Relaxed structures: CsFe2As2

In CsFe2As2, every As atom was replaced by P, Sb or Bi. Each began in the structure of CsFe2As2, and the atoms and the lattice relaxed within its symmetry.

CsFe2As2 (I4/mmm), spin-polarized, relaxed in PBEsol:
{"group": "I4/mmm", "cell": {"a": 3.698, "c": 15.178}, "sites": [["As", "4e", 0, 0, 0.3415], ["Cs", "2a", 0, 0, 0], ["Fe", "4d", 0, 0.5, 0.25]]}

CsFe2As2 (I4/mmm), spin-polarized, relaxed in r2SCAN (doubtful):
{"group": "I4/mmm", "cell": {"a": 3.675, "c": 16.018}, "sites": [["As", "4e", 0, 0, 0.3443], ["Cs", "2a", 0, 0, 0], ["Fe", "4d", 0, 0.5, 0.25]]}

CsFe2P2 (I4/mmm), relaxed in PBEsol:
{"group": "I4/mmm", "cell": {"a": 3.763, "c": 13.901}, "sites": [["Cs", "2a", 0, 0, 0], ["Fe", "4d", 0, 0.5, 0.25], ["P", "4e", 0, 0, 0.3268]]}

CsFe2P2 (I4/mmm), relaxed in r2SCAN:
{"group": "I4/mmm", "cell": {"a": 3.79, "c": 14.209}, "sites": [["Cs", "2a", 0, 0, 0], ["Fe", "4d", 0, 0.5, 0.25], ["P", "4e", 0, 0, 0.3242]]}

CsFe2Sb2 (I4/mmm), spin-polarized, relaxed in PBEsol:
{"group": "I4/mmm", "cell": {"a": 3.595, "c": 18.587}, "sites": [["Cs", "2a", 0, 0, 0], ["Fe", "4d", 0, 0.5, 0.25], ["Sb", "4e", 0, 0, 0.3497]]}

CsFe2Sb2 (I4/mmm), spin-polarized, relaxed in r2SCAN (doubtful):
{"group": "I4/mmm", "cell": {"a": 3.631, "c": 19.375}, "sites": [["Cs", "2a", 0, 0, 0], ["Fe", "4d", 0, 0.5, 0.25], ["Sb", "4e", 0, 0, 0.3511]]}

CsFe2Bi2 (I4/mmm), spin-polarized, relaxed in r2SCAN:
{"group": "I4/mmm", "cell": {"a": 3.642, "c": 20.295}, "sites": [["Bi", "4e", 0, 0, 0.3543], ["Cs", "2a", 0, 0, 0], ["Fe", "4d", 0, 0.5, 0.25]]}

CsFe2P2 (I4/mmm), held on the lattice of CsFe2As2, spin-polarized, relaxed in PBEsol:
{"group": "I4/mmm", "cell": {"a": 3.698, "c": 15.178}, "sites": [["Cs", "2a", 0, 0, 0], ["Fe", "4d", 0, 0.5, 0.25], ["P", "4e", 0, 0, 0.3256]]}

CsFe2P2 (I4/mmm), held on the lattice of CsFe2As2, spin-polarized, relaxed in r2SCAN (doubtful):
{"group": "I4/mmm", "cell": {"a": 3.675, "c": 16.018}, "sites": [["Cs", "2a", 0, 0, 0], ["Fe", "4d", 0, 0.5, 0.25], ["P", "4e", 0, 0, 0.3292]]}
